Relaxed structures: ZrNi4Cu

One point defect at a time was put into ZrNi4Cu: Cu vacancy; Cu-on-Zr antisite. The perfect cell has 24 atoms. Its lattice was held, and the atoms relaxed.

ZrNi4Cu (F-43m), relaxed in r2SCAN+SOC:
{"group": "F-43m", "cell": {"a": 6.664}, "sites": [["Cu", "4d", 0.25, 0.25, 0.75], ["Ni", "16e", 0.124, 0.124, 0.376], ["Zr", "4a", 0, 0, 0]]}

A neutral Cu vacancy in ZrNi4Cu (F-43m), 24-atom cell, relaxed in r2SCAN:
{"group": "P-43m", "cell": {"a": 6.664}, "sites": [["Cu", "3d", 0, 0, 0.5], ["Ni", "4e", 0.1257, 0.1257, 0.1257], ["Ni", "12i", 0.1229, 0.3724, 0.3724], ["Zr", "4e", 0.2553, 0.2553, 0.7447]]}

A neutral Cu vacancy in ZrNi4Cu (F-43m), 24-atom cell, relaxed in PBEsol:
{"group": "P-43m", "cell": {"a": 6.637}, "sites": [["Cu", "3d", 0, 0, 0.5], ["Ni", "4e", 0.1256, 0.1256, 0.1256], ["Ni", "12i", 0.1228, 0.3726, 0.3726], ["Zr", "4e", 0.2551, 0.2551, 0.7449]]}

A neutral Cu vacancy in ZrNi4Cu (F-43m), 24-atom cell, relaxed in r2SCAN+SOC:
{"group": "P-43m", "cell": {"a": 6.664}, "sites": [["Cu", "3d", 0, 0, 0.5], ["Ni", "4e", 0.1257, 0.1257, 0.1257], ["Ni", "12i", 0.1228, 0.3724, 0.3724], ["Zr", "4e", 0.2553, 0.2553, 0.7447]]}

A neutral Cu-on-Zr antisite in ZrNi4Cu (F-43m), 24-atom cell, relaxed in r2SCAN:
{"group": "P-43m", "cell": {"a": 6.664}, "sites": [["Cu", "1a", 0, 0, 0], ["Cu", "4e", 0.2428, 0.2428, 0.7572], ["Ni", "4e", 0.3754, 0.3754, 0.3754], ["Ni", "12i", 0.1229, 0.1229, 0.3732], ["Zr", "3c", 0, 0.5, 0.5]]}

A neutral Cu-on-Zr antisite in ZrNi4Cu (F-43m), 24-atom cell, relaxed in PBEsol:
{"group": "P-43m", "cell": {"a": 6.637}, "sites": [["Cu", "1a", 0, 0, 0], ["Cu", "4e", 0.2433, 0.2433, 0.7567], ["Ni", "4e", 0.3753, 0.3753, 0.3753], ["Ni", "12i", 0.123, 0.123, 0.3733], ["Zr", "3c", 0, 0.5, 0.5]]}

A neutral Cu-on-Zr antisite in ZrNi4Cu (F-43m), 24-atom cell, relaxed in r2SCAN+SOC:
{"group": "P-43m", "cell": {"a": 6.664}, "sites": [["Cu", "1a", 0, 0, 0], ["Cu", "4e", 0.2428, 0.2428, 0.7572], ["Ni", "4e", 0.3754, 0.3754, 0.3754], ["Ni", "12i", 0.1229, 0.1229, 0.3732], ["Zr", "3c", 0, 0.5, 0.5]]}
